Tetragonal GdInOSe2 from first principles

The starting structure is that of CeInOS2 (P4/nmm), with Ce replaced by Gd, and S replaced by Se.

VASP relaxed the atoms and the lattice in PBE+U, with PBE PAW potentials (O, Se, In_d, Gd), a 520 eV cutoff, Gaussian smearing of 0.05 eV, U = 6 eV on Gd f and 6×6×2 k-points along the computed cell's own vectors. The spins are collinear and spin–orbit coupling is left out, so no moment has an orbital part. An atom's moment is the part within a sphere round it, so the atoms' moments needn't add up to the cell's. In a test, a search of spin orders like the one below ended with antiparallel spins for three in four known antiferromagnets, and with parallel ones for seven in eight ferromagnets.

Computing times, on virtual CPUs of a shared Intel Xeon server
Method | k-points | Work | Runs | Total CPU time
PBE+U (VASP) | 6×6×2 | 1 cell of 10 atoms, relaxed | 7 | 5.2 h
A total includes any relaxation, mostly from another method's geometry, and further runs for band edges, spin states, other properties or references, whose cells and meshes can differ.

The PBE+U formation energy is against the pure elements, each relaxed by the same method. It includes the fitted corrections of Wang et al. (2021) that the Materials Project uses: −0.687 eV for each O and −0.472 eV for each Se. In a test on known compounds, such values lay typically 0.05 eV per atom from measured enthalpies, and over 0.18 in one case of ten. It doesn't show whether the crystal is stable against other compounds.

Net spin moment of the 10-atom cell: PBE+U gives 0.00 μB
Formation energy: PBE+U gives −2.058 eV/atom
Volume: PBE+U gives 22.17 Å³ per atom

In PBE+U the state given has antiparallel spins that cancel, and a gap at the computed k-points. Its spins started with sizes of 7 μB on Gd. The crystal was first relaxed from a start with parallel spins, and two other patterns of signs were then tried at that geometry. The lower lay 2 meV per atom of Gd below the first state, so it was relaxed in its turn and is the one given. The first had parallel spins, with a net moment of 14.00 μB for this cell. So small a difference leaves the true order open. The relaxation kept the symmetry of the atoms and their starting spins. Any distortions of under 0.02 Å were then averaged out.

The crystal is tetragonal (P4/nmm). Its 10-atom cell in extended XYZ format, in Å:
10
Lattice="4.0376 0 0 0 4.0376 0 0 0 13.6021" pbc="T T T"
O 0 0 0
O 2.019 2.019 0
Se 2.019 0 5.633
Se 0 2.019 7.969
Se 2.019 0 10.911
Se 0 2.019 2.692
In 2.019 0 8.36
In 0 2.019 5.242
Gd 2.019 0 1.136
Gd 0 2.019 12.466

Spin moments in μB, in the same order of atoms:
PBE+U: 0.00 0.00 0.00 0.00 0.02 −0.02 0.00 0.00 6.85 −6.85